LaAg2Al2 (P4/nmm)

The starting structure is a calculated one from the Alexandria database (agm002328031).

Structure relaxed by r2SCAN in our DFT code. Also run on that structure: the hybrid HSE06 (our DFT code). Relaxed separately: PBEsol (our DFT code) and the machine-learned potential PET-MAD-S 1.6.

Computing times, on virtual CPUs of a shared AMD EPYC server
Method | k-points | One run
r2SCAN (our DFT code) | 7×7×3 | 41 s on 1 CPU
r2SCAN (VASP) | 7×7×3 | not given
PBEsol (our DFT code) | 7×7×3 | 17 s on 1 CPU
r2SCAN+D3(BJ)-ATM (our DFT code) | 7×7×3 | 23 s on 1 CPU
HSE06 (our DFT code) | 7×7×3 | 43 s on 6 CPUs
HSEsol (our DFT code) | 7×7×3 | 41 s on 6 CPUs
PET-MAD-S 1.6 | n/a | under 1 s on 1 CPU
One run is the wall time to compute the 10-atom cell from scratch, at fixed geometry with those k-points, plus any analysis of its bands, orbitals and charges, which differs between methods.

HSE06 tends to make a metal's bands too wide and its moments too large, so a GGA is often nearer to measurement. The density of states is a broadened average over interpolated bands, and can be 20% or more from the value at the Fermi level itself.

The crystal is tetragonal (P4/nmm). Its primitive cell in extended XYZ format, in Å:
10
Lattice="4.4469 0 0 0 4.4469 0 0 0 10.7955" pbc="T T T"
Al 0 0 5.398
Al 2.223 2.223 5.398
Al 2.223 0 9.38
Al 0 2.223 1.415
Ag 0 0 0
Ag 2.223 2.223 0
Ag 2.223 0 6.803
Ag 0 2.223 3.992
La 2.223 0 2.704
La 0 2.223 8.092

Formation energy (eV/atom): r2SCAN gives −0.384, PBEsol gives −0.382, PET-MAD-S 1.6 gives −0.398
Volume per atom (Å³): r2SCAN gives 21.35, PBEsol gives 20.74, PET-MAD-S 1.6 gives 21.09
Bulk modulus (GPa): PBEsol gives 86, PET-MAD-S 1.6 gives 76
Density of states at E_F (states/eV per atom): r2SCAN gives 0.59, HSE06 gives 0.52, PBEsol gives 0.66
Shear modulus (GPa): PBEsol gives 32, PET-MAD-S 1.6 gives 31
Debye temperature from elasticity (K): PBEsol gives 268, PET-MAD-S 1.6 gives 264
Highest phonon at Γ (cm⁻¹): PBEsol gives 287, PET-MAD-S 1.6 gives 274

It has no band gap in r2SCAN. It has none in HSE06 or HSEsol either.

At 0 K, PBEsol finds no imaginary vibration at the zone centre.